Relaxed structures: ZnP2O6

Films of ZnP2O6 with (001) faces were cut to different thicknesses. Each has the bulk's composition, and bare surfaces. The in-plane lattice was held at the bulk's, and all atoms relaxed.

ZnP2O6 (C2/c), relaxed in PBE (GPAW):
{"group": "C2/c", "cell": {"a": 9.969, "b": 9.115, "c": 5.047, "beta": 109.15}, "sites": [["O", "8f", 0.1249, 0.0728, 0.1499], ["O", "8f", 0.1483, 0.4919, 0.9645], ["O", "8f", 0.1489, 0.2607, 0.6899], ["P", "8f", 0.2138, 0.4111, 0.7469], ["Zn", "4e", 0, 0.1242, 0.75]]}

The (001) surface of ZnP2O6 (C2/c), 4.7 Å film, relaxed in PBE (GPAW):
18
Lattice="6.7539 -0.0021 0 -0.6012 6.7271 0 0 0 17.3841" pbc="T T F"
O -0.052 6.546 5.538
P 0.986 0.199 6.892
O 2.391 0.732 7.186
O 4.329 2.89 7.174
Zn 4.252 0.901 7.661
O 6.595 0.936 7.757
O 0.447 5.414 7.879
O 4.589 5.292 8.19
P 4.365 3.687 8.437
P 6.099 5.271 8.948
O 5.874 3.666 9.194
O 3.262 3.546 9.505
O 4.47 1.295 9.627
Zn 0.059 1.332 9.723
O 1.92 1.501 10.198
O 6.134 6.068 10.21
P 3.324 2.034 10.492
O 3.761 2.415 11.846

The (001) surface of ZnP2O6 (C2/c), 7.1 Å film, relaxed in PBE (GPAW):
27
Lattice="6.7539 -0.0021 0 -0.6012 6.7271 0 0 0 19.7551" pbc="T T F"
O 0.615 4.077 5.437
O 1.932 6.331 5.495
O 5.981 6.289 5.502
P 0.591 5.527 5.747
Zn 3.945 6.031 5.788
O 3.885 5.309 7.614
O 0.633 5.57 7.587
O 6.554 0.874 8.422
O 4.957 3.078 8.44
P 4.467 4.48 8.721
P -0.064 6.32 8.713
O 5.681 5.289 9.477
O 1.079 6.526 9.842
Zn 5.772 1.991 9.878
O 3.35 4.448 9.913
O 2.311 2.195 10.278
P 1.613 0.914 11.034
P 3.247 3.291 11.042
O 0.173 1.278 11.315
O 4.59 2.671 11.333
O 2.491 0.408 12.141
O 2.437 3.919 12.168
Zn 3.205 0.532 13.967
P 2.399 3.873 14.009
O 3.281 2.583 14.253
O 0.952 3.768 14.318
O 3.08 5.281 14.26

The (001) surface of ZnP2O6 (C2/c), 9.5 Å film, relaxed in PBE (GPAW):
36
Lattice="6.7539 -0.0021 0 -0.6012 6.7271 0 0 0 22.1262" pbc="T T F"
O 1.328 5.076 6.184
O 0.563 0.537 6.737
P 1.253 6.424 6.792
O 4.758 4.873 6.968
Zn 5.214 0.217 7.103
O 3.168 0.487 7.053
O 5.316 2.436 7.88
P 4.733 3.837 8.041
O 3.219 3.729 8.621
O 0.919 5.819 8.848
O 5.861 0.083 9.15
O 5.581 4.336 9.405
P -0.414 5.781 9.535
O 1.278 2.547 9.738
Zn 6.12 1.996 9.751
P 2.687 3 9.949
O 3.739 1.987 10.423
O 2.705 4.27 10.99
O -0.217 5.808 11.136
O 6.104 1.362 11.703
P 0.402 0.351 12.177
O 1.811 0.804 12.389
Zn 3.723 1.353 12.376
P 2.902 4.297 12.591
O 3.66 5.74 12.721
O 3.981 3.266 12.976
O 1.569 4.259 13.278
O 6.022 6.347 13.505
P 4.508 6.239 14.086
O 4.526 0.913 14.246
Zn 4.629 3.132 15.024
O -0.079 2.864 15.073
O 4.484 5.203 15.158
P 1.235 3.654 15.334
O 2.526 2.814 15.39
O 1.16 5.002 15.943
